Orthorhombic NaAgFeO2 from first principles

The starting structure is that of Na2NiO2 (Cmc21), with Ni replaced by Fe, and the Na on one of its sites replaced by Ag.

Method
VASP relaxed the atoms and the lattice in PBE+U, with PBE PAW potentials (O, Na_pv, Fe_pv, Ag), a 520 eV cutoff, Gaussian smearing of 0.05 eV, U = 5.3 eV on Fe d and 8×8×3 k-points along the computed cell's own vectors. r2SCAN was run once at that geometry, with no U, from the same starting spins. The spins are collinear and spin–orbit coupling is left out, so no moment has an orbital part. An atom's moment is the part within a sphere round it, so the atoms' moments needn't add up to the cell's. In a test, such moments on V to Ni lay typically 0.2 to 0.4 μB from measured ordered moments. In a test, a search of spin orders like the one below ended with antiparallel spins for three in four known antiferromagnets, and with parallel ones for seven in eight ferromagnets.

Computing times, on virtual CPUs of a shared Intel Xeon server
Method | k-points | Work | Runs | Total CPU time
PBE+U (VASP) | 8×8×3 | 1 cell of 10 atoms, relaxed | 7 | 2.5 h
r2SCAN (VASP) | 8×8×3 | 1 cell of 10 atoms, fixed geometry | 1 | 29 min
A total includes any relaxation, mostly from another method's geometry, and further runs for band edges, spin states, other properties or references, whose cells and meshes can differ.

A machine-learned potential finds that the relaxed structure, once disturbed, distorts and gains about 52 meV per atom or more. In a metal, r2SCAN tends to overstate moments. The PBE+U formation energy is against the pure elements, each relaxed by the same method but with no U on Fe. It includes the fitted corrections of Wang et al. (2021) that the Materials Project uses: −0.687 eV for each O and −2.256 eV for each Fe. In a test on known compounds, such values lay typically 0.05 eV per atom from measured enthalpies, and over 0.18 in one case of ten. It doesn't show whether the crystal is stable against other compounds.

Structure
The crystal is orthorhombic, Cmc21 (No. 36), with a = 2.983 Å, b = 10.897 Å, c = 8.451 Å. These and the sites are of the conventional cell, and the computed one has 10 atoms.

Element | Site | Position | Spin moment in PBE+U (μB) | Spin moment in r2SCAN (μB)
O | 4a | 0, 0.2472, 0.4223 | 0.10 | 0.18
O | 4a | 0, 0.5338, 0.0774 | 0.06 | 0.14
Na | 4a | 0, 0.5957, 0.3444 | 0.00 | 0.00
Fe | 4a | 0, 0.1435, 0.0013 | 3.76 | 3.63
Ag | 4a | 0, 0.1402, 0.6693 | 0.00 | 0.00

Results
Property | Method and value
Net spin moment of the 10-atom cell | PBE+U gives 8.00 μB, r2SCAN gives 8.00 μB
Formation energy | PBE+U gives −1.118 eV/atom
Volume | PBE+U gives 13.74 Å³ per atom

In PBE+U the state given has parallel spins, and no gap or one of under 0.1 eV. Its spins started with sizes of 5 μB on Fe. The crystal was first relaxed from a start with parallel spins, and two other patterns of signs were then tried at that geometry. The first state is the one given. The nearest other had antiparallel spins that cancel, and lay 5 meV per atom of Fe above it. So small a difference leaves the true order open. The relaxation kept the symmetry of the atoms and their starting spins. Any distortions of under 0.02 Å were then averaged out.